Relaxed structures: MgCu2GeSe4

In MgCu2GeSe4, every Mg atom was replaced by Ca, Zn or Cd. Each began in the structure of MgCu2GeSe4, and the atoms and the lattice relaxed within its symmetry.

MgCu2GeSe4 (I-4), relaxed in LDA (VASP):
{"group": "I-4", "cell": {"a": 5.557, "c": 11.235}, "sites": [["Cu", "2a", 0, 0, 0], ["Cu", "2d", 0, 0.5, 0.75], ["Ge", "2c", 0, 0.5, 0.25], ["Mg", "2b", 0, 0, 0.5], ["Se", "8g", 0.2342, 0.2377, 0.871]]}

MgCu2GeSe4 (I-4), relaxed in SCAN (VASP):
{"group": "I-4", "cell": {"a": 5.634, "c": 11.336}, "sites": [["Cu", "2a", 0, 0, 0], ["Cu", "2d", 0, 0.5, 0.75], ["Ge", "2c", 0, 0.5, 0.25], ["Mg", "2b", 0, 0, 0.5], ["Se", "8g", 0.237, 0.7617, 0.129]]}

CaCu2GeSe4 (I-4), relaxed in HSE06 (VASP):
{"group": "I-4", "cell": {"a": 5.764, "c": 11.975}, "sites": [["Ca", "2b", 0, 0, 0.5], ["Cu", "2a", 0, 0, 0], ["Cu", "2d", 0, 0.5, 0.75], ["Ge", "2c", 0, 0.5, 0.25], ["Se", "8g", 0.2143, 0.7681, 0.1386]]}

CaCu2GeSe4 (I-4), relaxed in r2SCAN (VASP):
{"group": "I-4", "cell": {"a": 5.742, "c": 11.899}, "sites": [["Ca", "2b", 0, 0, 0.5], ["Cu", "2a", 0, 0, 0], ["Cu", "2d", 0, 0.5, 0.75], ["Ge", "2c", 0, 0.5, 0.25], ["Se", "8g", 0.2172, 0.7746, 0.1378]]}

CaCu2GeSe4 (I-4), relaxed in SCAN (VASP):
{"group": "I-4", "cell": {"a": 5.721, "c": 11.895}, "sites": [["Ca", "2b", 0, 0, 0.5], ["Cu", "2a", 0, 0, 0], ["Cu", "2d", 0, 0.5, 0.75], ["Ge", "2c", 0, 0.5, 0.25], ["Se", "8g", 0.2179, 0.777, 0.1377]]}

ZnCu2GeSe4 (I-4), relaxed in HSE06 (VASP):
{"group": "I-4", "cell": {"a": 5.636, "c": 11.124}, "sites": [["Cu", "2a", 0, 0, 0], ["Cu", "2d", 0, 0.5, 0.75], ["Ge", "2c", 0, 0.5, 0.25], ["Se", "8g", 0.242, 0.7484, 0.1266], ["Zn", "2b", 0, 0, 0.5]]}

ZnCu2GeSe4 (I-4), relaxed in LDA (VASP):
{"group": "I-4", "cell": {"a": 5.512, "c": 10.967}, "sites": [["Cu", "2a", 0, 0, 0], ["Cu", "2d", 0, 0.5, 0.75], ["Ge", "2c", 0, 0.5, 0.25], ["Se", "8g", 0.2416, 0.2478, 0.8754], ["Zn", "2b", 0, 0, 0.5]]}

ZnCu2GeSe4 (I-4), relaxed in SCAN (VASP):
{"group": "I-4", "cell": {"a": 5.585, "c": 11.071}, "sites": [["Cu", "2a", 0, 0, 0], ["Cu", "2d", 0, 0.5, 0.75], ["Ge", "2c", 0, 0.5, 0.25], ["Se", "8g", 0.2447, 0.2461, 0.8749], ["Zn", "2b", 0, 0, 0.5]]}

CdCu2GeSe4 (I-4), relaxed in HSE06 (VASP):
{"group": "I-4", "cell": {"a": 5.722, "c": 11.478}, "sites": [["Cd", "2b", 0, 0, 0.5], ["Cu", "2a", 0, 0, 0], ["Cu", "2d", 0, 0.5, 0.75], ["Ge", "2c", 0, 0.5, 0.25], ["Se", "8g", 0.2276, 0.76, 0.1327]]}

CdCu2GeSe4 (I-4), relaxed in PBEsol (GPAW):
{"group": "I-4", "cell": {"a": 5.657, "c": 11.391}, "sites": [["Cd", "2b", 0, 0, 0.5], ["Cu", "2a", 0, 0, 0], ["Cu", "2d", 0, 0.5, 0.75], ["Ge", "2c", 0, 0.5, 0.25], ["Se", "8g", 0.2304, 0.2331, 0.869]]}

CdCu2GeSe4 (I-4), relaxed in SCAN (VASP):
{"group": "I-4", "cell": {"a": 5.678, "c": 11.44}, "sites": [["Cd", "2b", 0, 0, 0.5], ["Cu", "2a", 0, 0, 0], ["Cu", "2d", 0, 0.5, 0.75], ["Ge", "2c", 0, 0.5, 0.25], ["Se", "8g", 0.2311, 0.7687, 0.1316]]}

CdCu2GeSe4 (I-4), held on the lattice of MgCu2GeSe4, relaxed in HSE06 (VASP):
{"group": "I-4", "cell": {"a": 5.672, "c": 11.368}, "sites": [["Cd", "2b", 0, 0, 0.5], ["Cu", "2a", 0, 0, 0], ["Cu", "2d", 0, 0.5, 0.75], ["Ge", "2c", 0, 0.5, 0.25], ["Se", "8g", 0.2282, 0.7614, 0.1326]]}

CdCu2GeSe4 (I-4), held on the lattice of MgCu2GeSe4, relaxed in PBEsol (GPAW):
{"group": "I-4", "cell": {"a": 5.618, "c": 11.349}, "sites": [["Cd", "2b", 0, 0, 0.5], ["Cu", "2a", 0, 0, 0], ["Cu", "2d", 0, 0.5, 0.75], ["Ge", "2c", 0, 0.5, 0.25], ["Se", "8g", 0.23, 0.2333, 0.869]]}

CdCu2GeSe4 (I-4), held on the lattice of MgCu2GeSe4, relaxed in r2SCAN (VASP):
{"group": "I-4", "cell": {"a": 5.646, "c": 11.353}, "sites": [["Cd", "2b", 0, 0, 0.5], ["Cu", "2a", 0, 0, 0], ["Cu", "2d", 0, 0.5, 0.75], ["Ge", "2c", 0, 0.5, 0.25], ["Se", "8g", 0.2303, 0.7676, 0.132]]}

CdCu2GeSe4 (I-4), held on the lattice of MgCu2GeSe4, relaxed in SCAN (VASP):
{"group": "I-4", "cell": {"a": 5.633, "c": 11.338}, "sites": [["Cd", "2b", 0, 0, 0.5], ["Cu", "2a", 0, 0, 0], ["Cu", "2d", 0, 0.5, 0.75], ["Ge", "2c", 0, 0.5, 0.25], ["Se", "8g", 0.2307, 0.2313, 0.8684]]}
